RbMgLaMoO6 (F-43m)

This crystal was derived from KMgLaWO6 (F-43m) by replacing W by Mo, then replacing K by Rb.

VASP relaxed the cell in PBE, with PBE PAW potentials (O, Mg, Rb_sv, Mo_sv, La), a 520 eV cutoff, Gaussian smearing of 0.02 eV. That geometry also served for the hybrid HSE06@PBE (GPAW). A copy was also relaxed with the machine-learned potential PET-OMat-S+D3(BJ).

Computing times, on virtual CPUs of a shared server
Method | k-points | One run
PBE (VASP) | 6×6×6 | not given
revTPSS (VASP) | 6×6×6 | not given
HSE06@PBE (GPAW) | 3×3×3 | 2.7 min on 2 CPUs
PET-OMat-S+D3(BJ) | n/a | under 1 s on 1 CPU
One run is the wall time to compute the 10-atom cell from scratch, at fixed geometry with those k-points, plus any analysis of its bands, orbitals and charges, which differs between methods.

A machine-learned potential finds that this structure, once disturbed, distorts and gains at least 30 meV per atom.

The crystal is cubic (F-43m). Its primitive cell in fractional coordinates:
a, b, c = 5.663, 5.663, 5.663 Å; α, β, γ = 60°, 60°, 60°
O 0.7408 0.2592 0.2592
O 0.2592 0.7408 0.7408
O 0.2592 0.7408 0.2592
O 0.7408 0.2592 0.7408
O 0.2592 0.2592 0.7408
O 0.7408 0.7408 0.2592
Mg 0 0 0
Rb 0.25 0.25 0.25
La 0.75 0.75 0.75
Mo 0.5 0.5 0.5

Mg has 6 O at 2.08 Å; Mo has 6 O at 1.93 Å.

At 0 K, PET-OMat-S+D3(BJ) finds it unstable, with imaginary vibration at the zone centre (down to 170i cm⁻¹).

Property | Method and value
Band gap (eV) | PBE gives 1.97, HSE06@PBE gives 3.84
Formation energy (eV/atom) | PBE gives −2.465
Volume per atom (Å³) | PBE gives 12.84, PET-OMat-S+D3(BJ) gives 12.57
Harmonic-mean electron mass (m_e) | PBE gives 1.076

In PBE the gap is nearly direct; the valence edge is mainly O p; the conduction edge is mainly Mo d.